Relaxed structures: BaSrMg2

The outermost plane of Ba on both faces of a (010) film of BaSrMg2 was replaced by Ca, Rb or La. The film has 16 atoms in its cell. They relaxed, at the in-plane lattice that an earlier step gave it.

A (010) film of BaSrMg2, about 8 Å thick (on the ordered crystal's own axes), relaxed in PBE (VASP):
16
Lattice="12.4142 0.0006 0 -0.5382 6.1774 0 0 0 19.1027" pbc="T T F"
Ba 0.998 4.685 6.401
Sr 10.877 1.461 6.636
Mg 8.03 4.753 6.862
Mg 3.867 1.45 7.002
Ba 7.377 1.627 8.476
Sr 4.534 4.553 8.455
Mg 1.516 1.676 8.716
Mg 10.305 4.508 8.763
Mg 4.367 1.419 10.34
Mg 7.454 4.765 10.386
Sr 11.011 1.464 10.648
Ba 0.9 4.715 10.627
Mg 9.805 4.539 12.101
Mg 2.092 1.664 12.24
Sr 4.401 4.549 12.466
Ba 7.475 1.596 12.702

A (010) film of BaSrMg2, about 8 Å thick (on the ordered crystal's own axes), with Ca for the outermost Ba, relaxed in PBE (VASP):
16
Lattice="12.4142 0.0006 0 -0.5382 6.1774 0 0 0 19.3009" pbc="T T F"
Ba 7.465 1.654 6.553
Sr 4.22 4.548 6.749
Mg 9.994 4.504 7.193
Mg 1.98 1.635 7.287
Sr 11.019 1.438 8.637
Ca 0.89 4.748 8.745
Mg 7.476 4.816 8.79
Mg 4.46 1.369 8.859
Mg 10.398 4.458 10.442
Mg 1.538 1.727 10.511
Ca 7.366 1.66 10.556
Sr 4.543 4.527 10.664
Mg 7.918 4.724 12.014
Mg 4.056 1.415 12.108
Sr 10.696 1.46 12.552
Ba 0.988 4.742 12.748

A (010) film of BaSrMg2, about 8 Å thick (on the ordered crystal's own axes), with Rb for the outermost Ba, relaxed in PBE (VASP):
16
Lattice="12.4142 0.0006 0 -0.5382 6.1774 0 0 0 19.3009" pbc="T T F"
Rb 1.229 4.696 5.754
Sr 10.733 1.505 6.725
Mg 7.848 4.705 6.999
Mg 4.151 1.448 7.128
Mg 1.496 1.675 8.512
Sr 4.543 4.543 8.607
Ba 7.394 1.623 8.911
Mg 10.11 4.517 8.874
Mg 4.172 1.428 10.427
Ba 0.918 4.711 10.39
Sr 11.019 1.455 10.694
Mg 7.434 4.764 10.788
Mg 10.089 4.537 12.173
Mg 1.91 1.616 12.302
Sr 4.256 4.593 12.576
Rb 7.705 1.608 13.547

A (010) film of BaSrMg2, about 8 Å thick (on the ordered crystal's own axes), with La for the outermost Ba, relaxed in PBE (VASP):
16
Lattice="12.4142 0.0006 0 -0.5382 6.1774 0 0 0 19.3009" pbc="T T F"
Sr -0.054 2.501 6.539
Ba 7.743 2.445 6.607
Mg 2.585 6.069 6.634
Mg 9.617 5.709 7.449
Sr 3.5 3.033 8.355
Mg 6.51 5.55 8.69
La 0.369 5.617 8.938
Mg 10.219 3.053 9.317
Mg 3.743 6.141 9.983
La 6.846 2.529 10.363
Mg 0.572 2.461 10.611
Sr 9.438 6.122 10.946
Mg 3.679 2.62 11.852
Mg 9.061 2.98 12.667
Ba 1.266 5.534 12.694
Sr 5.884 5.59 12.762
